Relaxed structures: Sr4Bi2O

In Sr4Bi2O, a fraction x of the Bi atoms was replaced by Sb. Every composition used one cell of 14 atoms with 4 of these sites, and the atoms and the lattice relaxed.

Sr8Bi3SbO2 (Amm2), relaxed in PBEsol (VASP):
{"group": "Amm2", "cell": {"a": 7.008, "b": 7.008, "c": 17.512}, "sites": [["Bi", "2a", 0, 0, 0.2013], ["Bi", "2a", 0, 0, 0.4789], ["Bi", "2b", 0.5, 0, 0.7012], ["O", "2a", 0, 0, 0.8543], ["O", "2b", 0.5, 0, 0.3562], ["Sb", "2b", 0.5, 0, 0.9761], ["Sr", "2a", 0, 0, 0.0027], ["Sr", "2a", 0, 0, 0.6668], ["Sr", "2b", 0.5, 0, 0.1621], ["Sr", "2b", 0.5, 0, 0.503], ["Sr", "8f", 0.2509, 0.2498, 0.8419]]}

Sr4BiSbO (Cmcm), relaxed in PBEsol (VASP):
{"group": "Cmcm", "cell": {"a": 7.007, "b": 17.29, "c": 7.01}, "sites": [["Bi", "4c", 0, 0.1099, 0.25], ["O", "4c", 0, 0.2433, 0.75], ["Sb", "4c", 0, 0.3868, 0.25], ["Sr", "4c", 0, 0.0861, 0.75], ["Sr", "4c", 0, 0.422, 0.75], ["Sr", "8d", 0.25, 0.25, 0]]}

Sr8BiSb3O2 (Amm2), relaxed in PBEsol (VASP):
{"group": "Amm2", "cell": {"a": 6.979, "b": 6.979, "c": 17.358}, "sites": [["Bi", "2a", 0, 0, 0.7993], ["O", "2a", 0, 0, 0.1459], ["O", "2b", 0.5, 0, 0.6456], ["Sb", "2a", 0, 0, 0.523], ["Sb", "2b", 0.5, 0, 0.0227], ["Sb", "2b", 0.5, 0, 0.2973], ["Sr", "2a", 0, 0, 0.3354], ["Sr", "2a", 0, 0, 0.9971], ["Sr", "2b", 0.5, 0, 0.4951], ["Sr", "2b", 0.5, 0, 0.8354], ["Sr", "8f", 0.2508, 0.2496, 0.1583]]}

Sr4Sb2O (I4/mmm), relaxed in r2SCAN (VASP):
{"group": "I4/mmm", "cell": {"a": 4.988, "c": 17.319}, "sites": [["O", "2b", 0, 0, 0.5], ["Sb", "4e", 0, 0, 0.1379], ["Sr", "4c", 0, 0.5, 0], ["Sr", "4e", 0, 0, 0.3317]]}
